Orthorhombic LuTaN2O from first principles

LuTaN2O was modelled from LaTaN2O (Fmm2) by replacing La by Lu.

Method
Structure relaxed by HSE06 in our DFT code. Relaxed separately: r2SCAN (our DFT code), the machine-learned potential MACE-MPA-0 and SCAN (VASP).

Computing times, on virtual CPUs of a shared AMD EPYC server
Method | k-points | One run
HSE06 (our DFT code) | 6×6×6 | 1.7 min on 4 CPUs
HSE06 (VASP) | 3×3×3 | not given
r2SCAN (our DFT code) | 6×6×6 | 56 s on 1 CPU
SCAN (VASP) | 6×6×6 | not given
TASK (VASP) | 6×6×6 | not given
B3PW91 (VASP) | 3×3×3 | not given
MACE-MPA-0 | n/a | under 1 s on 1 CPU
One run is the wall time to compute the 10-atom cell from scratch, at fixed geometry with those k-points, plus any analysis of its bands, orbitals and charges, which differs between methods. Semilocal runs correct the energies, forces and stresses of HSE06 (VASP) for a coarse k-mesh, and a single run's time leaves them out.

A machine-learned potential finds that this structure, once disturbed, distorts and gains at least 85 meV per atom.

Structure
Orthorhombic, Fmm2 (No. 42), with a = 7.686 Å, b = 7.939 Å, c = 7.987 Å
N 8b (1/4, 1/4, 0.211), 8d (0.330, 0, 0.482)
O 4a (0, 0, 0.658), 4a (0, 0, 0.323)
Lu 8c (0, 0.244, 0.017)
Ta 8d (0.255, 0, 0.257)

Lu has 4 N at 2.35 to 2.47 and 2 O at 2.33 to 2.56 Å; Ta has 4 N at 1.89 to 2.29 and 2 O at 2.03 to 2.04 Å.

Stability
At 0 K, PBEsol in our DFT code finds it unstable, with imaginary vibration at the zone centre (down to 141i cm⁻¹).

Properties
Property | Method and value
Band gap (eV) | HSE06 gives 2.51, r2SCAN gives 1.81, SCAN gives 1.81
Formation energy (eV/atom) | HSE06 gives −1.907, r2SCAN gives −2.058, MACE-MPA-0 gives −1.925
Volume per atom (Å³) | HSE06 gives 12.18, r2SCAN gives 12.20, MACE-MPA-0 gives 13.21, SCAN gives 12.21
Bulk modulus (GPa) | MACE-MPA-0 gives 135
Harmonic-mean electron mass (m_e) | r2SCAN gives 0.520
Highest TO phonon at Γ (cm⁻¹) | MACE-MPA-0 gives 917

In HSE06 the gap is indirect; the conduction edge is mainly Ta d. LDA in the program VASP disagrees on the band gap, giving 1.17 eV.